Crystal record: TiW3O8 (P2/m)

TiW3O8 was modelled from TiV3O8 (P2/m; itself made from VO2 by substitution) by replacing V by W.

PBEsol: plane-wave DFT (VASP), gave the structure
rVV10: plane-wave DFT (our DFT code), relaxed for itself

Computing times, on virtual CPUs of a shared Intel Xeon (Granite Rapids) server
Method | k-points | One run
PBEsol (VASP) | 8×12×4 | not given
rVV10 (our DFT code) | 8×12×4 | 54 s on 1 CPU
revTPSS (VASP) | 8×12×4 | not given
HSE06 (our DFT code) | 4×7×2 | 93 s on 4 CPUs
One run is the wall time to compute the 12-atom cell from scratch, at fixed geometry with those k-points, plus any analysis of its bands, orbitals and charges, which differs between methods.

The density of states is a broadened average over interpolated bands, and can be 20% or more from the value at the Fermi level itself.

Property | Method and value
Formation energy (eV/atom) | PBEsol gives −2.234, rVV10 gives −2.315
Volume per atom (Å³) | PBEsol gives 10.89, rVV10 gives 11.32
Density of states within 0.4 eV of E_F (states/eV per atom) | PBEsol gives 0.43, rVV10 gives 0.46

It has no band gap in PBEsol, and the states at the Fermi level are mainly W d and Ti d. The machine-learned potential PET-OMat-S has no result, as it relaxes the crystal to another structure.

data_TiW3O8
_symmetry_space_group_name_H-M 'P2/m'
_symmetry_Int_Tables_number 10
_cell_length_a 4.878
_cell_length_b 2.749
_cell_length_c 9.744
_cell_angle_alpha 90
_cell_angle_beta 91.01
_cell_angle_gamma 90
loop_
_atom_site_label
_atom_site_fract_x
_atom_site_fract_y
_atom_site_fract_z
O1 0.724 0 0.1446
O2 0.295 0 0.3609
O3 0.2264 0.5 0.1092
O4 0.1968 0.5 0.6053
Ti1 0 0 0.5
W1 0 0 0
W2 0.5064 0.5 0.2561